Relaxed structures: ZrVS2Se2

In ZrVS2Se2, one S atom in 8 was replaced by N or P. All runs used one cell of 24 atoms, in which the atoms and the lattice relaxed.

N substituting for S in ZrVS2Se2 (P-3m1), 1 in 8, spin-polarized, relaxed in r2SCAN+D3(BJ) (VASP):
{"group": "P3m1", "cell": {"a": 7.046, "c": 11.604}, "sites": [["N", "1a", 0, 0, 0.4288], ["S", "1b", "1/3", "2/3", 0.6239], ["S", "3d", 0.3397, 0.1698, 0.6309], ["S", "3d", 0.5008, 0.0016, 0.3671], ["Se", "1a", 0, 0, 0.8729], ["Se", "1b", "1/3", "2/3", 0.1275], ["Se", "3d", 0.3299, 0.1649, 0.125], ["Se", "3d", 0.5007, 0.0014, 0.8693], ["V", "1c", "2/3", "1/3", 0.0064], ["V", "3d", 0.1725, 0.345, 0.9946], ["Zr", "1c", "2/3", "1/3", 0.4998], ["Zr", "3d", 0.157, 0.3139, 0.4933]]}

N substituting for S in ZrVS2Se2 (P-3m1), 1 in 8, spin-polarized, relaxed in rev-vdW-DF2 (VASP):
{"group": "P3m1", "cell": {"a": 7.001, "c": 11.56}, "sites": [["N", "1a", 0, 0, 0.4269], ["S", "1b", "1/3", "2/3", 0.6267], ["S", "3d", 0.3394, 0.1697, 0.6335], ["S", "3d", 0.5008, 0.0016, 0.3646], ["Se", "1a", 0, 0, 0.8681], ["Se", "1b", "1/3", "2/3", 0.1283], ["Se", "3d", 0.3312, 0.1656, 0.128], ["Se", "3d", 0.5002, 0.0003, 0.8671], ["V", "1c", "2/3", "1/3", 0.0005], ["V", "3d", 0.1688, 0.3377, 0.9965], ["Zr", "1c", "2/3", "1/3", 0.5002], ["Zr", "3d", 0.1575, 0.3151, 0.4934]]}

P substituting for S in ZrVS2Se2 (P-3m1), 1 in 8, spin-polarized, relaxed in r2SCAN+D3(BJ) (VASP) (doubtful: the cells may differ in a second way, such as a distortion that only some of them made, so their differences needn't come from the stated change):
{"group": "P3m1", "cell": {"a": 7.176, "c": 11.502}, "sites": [["P", "1a", 0, 0, 0.3654], ["S", "1b", "1/3", "2/3", 0.6289], ["S", "3d", 0.0006, 0.5003, 0.3696], ["S", "3d", 0.3369, 0.1684, 0.6279], ["Se", "1a", 0, 0, 0.8626], ["Se", "1b", "1/3", "2/3", 0.1005], ["Se", "3d", 0.003, 0.5015, 0.884], ["Se", "3d", 0.3303, 0.1652, 0.1331], ["V", "1c", "2/3", "1/3", 0.9927], ["V", "3d", 0.1478, 0.2957, 0.0044], ["Zr", "1c", "2/3", "1/3", 0.4961], ["Zr", "3d", 0.1653, 0.3305, 0.499]]}

P substituting for S in ZrVS2Se2 (P-3m1), 1 in 8, spin-polarized, relaxed in rev-vdW-DF2 (VASP):
{"group": "P3m1", "cell": {"a": 7.057, "c": 11.562}, "sites": [["P", "1a", 0, 0, 0.36], ["S", "1b", "1/3", "2/3", 0.6309], ["S", "3d", 0.3353, 0.1676, 0.631], ["S", "3d", 0.5004, 0.0007, 0.3668], ["Se", "1a", 0, 0, 0.8666], ["Se", "1b", "1/3", "2/3", 0.1222], ["Se", "3d", 0.0003, 0.5001, 0.8755], ["Se", "3d", 0.3318, 0.1659, 0.1338], ["V", "1c", "2/3", "1/3", 0.9964], ["V", "3d", 0.1572, 0.3144, 0.0034], ["Zr", "1c", "2/3", "1/3", 0.4976], ["Zr", "3d", 0.1655, 0.331, 0.4983]]}
